Relaxed structures: BaF2

In BaF2, a fraction x of the F atoms was replaced by Cl. Every composition used one cell of 12 atoms with 8 of these sites, and the atoms and the lattice relaxed.

BaF2 (Fm-3m), relaxed in LDA (Quantum ESPRESSO):
{"group": "Fm-3m", "cell": {"a": 6.075}, "sites": [["Ba", "4a", 0, 0, 0], ["F", "8c", 0.25, 0.25, 0.25]]}

Ba2ClF3 (Pn-3m), unstable to distortion according to a learned potential, relaxed in LDA (Quantum ESPRESSO):
{"group": "Pn-3m", "origin": 2, "cell": {"a": 6.442}, "sites": [["Ba", "4b", 0, 0, 0], ["Cl", "2a", 0.25, 0.25, 0.25], ["F", "6d", 0.25, 0.25, 0.75]]}

Ba4Cl5F3 (P-43m), unstable to distortion according to a learned potential, relaxed in LDA (Quantum ESPRESSO):
{"group": "P-43m", "cell": {"a": 6.83}, "sites": [["Ba", "4e", 0.257, 0.257, 0.257], ["Cl", "1a", 0, 0, 0], ["Cl", "1b", 0.5, 0.5, 0.5], ["Cl", "3d", 0, 0, 0.5], ["F", "3c", 0, 0.5, 0.5]]}

Ba2Cl3F (Pn-3m), unstable to distortion according to a learned potential, relaxed in LDA (Quantum ESPRESSO):
{"group": "Pn-3m", "origin": 2, "cell": {"a": 6.955}, "sites": [["Ba", "4c", 0, 0, 0.5], ["Cl", "6d", 0.25, 0.25, 0.75], ["F", "2a", 0.25, 0.25, 0.25]]}

BaCl2 (Fm-3m), relaxed in PBEsol (VASP):
{"group": "Fm-3m", "cell": {"a": 7.223}, "sites": [["Ba", "4a", 0, 0, 0], ["Cl", "8c", 0.25, 0.25, 0.25]]}
